Relaxed structures: Fe2O3

One point defect at a time was put into Fe2O3: O vacancy; Fe vacancy; H interstitial. The perfect cell has 40 atoms. Its lattice was held, and the atoms relaxed.

A neutral Fe vacancy in Fe2O3 (R-3c), 40-atom cell, spin-polarized, relaxed in PBE:
{"group": "R3", "cell": {"a": 9.545, "c": 13.309}, "sites": [["Fe", "3a", 0, 0, 0.1533], ["Fe", "3a", 0, 0, 0.3468], ["Fe", "3a", 0, 0, 0.6669], ["Fe", "9b", 0.0011, 0.4957, 0.6522], ["Fe", "9b", 0.0028, 0.5015, 0.3442], ["Fe", "9b", 0.1667, 0.8324, 0.1789], ["Fe", "9b", 0.1704, 0.3421, 0.4881], ["O", "9b", 0.0004, 0.3417, 0.7519], ["O", "9b", 0.0017, 0.157, 0.2502], ["O", "9b", 0.0089, 0.1743, 0.5842], ["O", "9b", 0.0113, 0.8338, 0.0828], ["O", "9b", 0.0119, 0.6736, 0.5815], ["O", "9b", 0.1604, 0.4793, 0.5867], ["O", "9b", 0.1644, 0.6761, 0.0832], ["O", "9b", 0.1646, 0.1607, 0.7455]]}

A neutral H interstitial in Fe2O3 (R-3c), 40-atom cell, spin-polarized, relaxed in PBE:
41
Lattice="4.7725 -2.7554 4.4362 0 5.5108 4.4362 -4.7725 -2.7554 4.4362" pbc="T T T"
Fe 0.005 0 2.06
O 0.751 -1.292 3.33
O -1.493 -0.005 3.332
O 0.748 1.29 3.327
Fe -2.392 -1.382 4.27
Fe 2.389 -1.38 4.279
Fe -0.045 2.713 4.377
Fe 0.007 -0.015 4.595
O -3.135 -2.699 5.513
O 1.639 -2.67 5.55
O -0.898 -1.382 5.535
O 1.495 2.751 5.535
O 3.886 -1.376 5.55
O -3.123 -0.067 5.562
O 1.642 -0.09 5.552
O -0.707 1.432 5.557
O -0.76 4.048 5.563
Fe -0.013 -2.757 6.482
Fe -2.29 1.422 6.468
Fe 2.375 1.38 6.496
Fe -2.381 -1.4 6.804
Fe 2.391 -1.383 6.822
Fe -0.005 2.753 6.85
H -4.187 0.632 6.906
O -3.996 1.312 7.611
O -1.627 0.087 7.73
O 0.738 -4.045 7.769
O -1.502 -2.766 7.761
O 0.746 -1.469 7.756
O 3.122 0.068 7.78
O 0.9 1.376 7.764
O -1.643 2.664 7.786
O 3.115 2.691 7.754
Fe 0.004 0 8.682
Fe -0.013 -2.756 9.007
Fe -2.356 1.338 9.044
Fe 2.381 1.378 9.039
O -0.746 1.326 9.937
O -0.773 -1.281 9.957
O 1.497 0.014 9.994
Fe -0.07 0.076 11.18
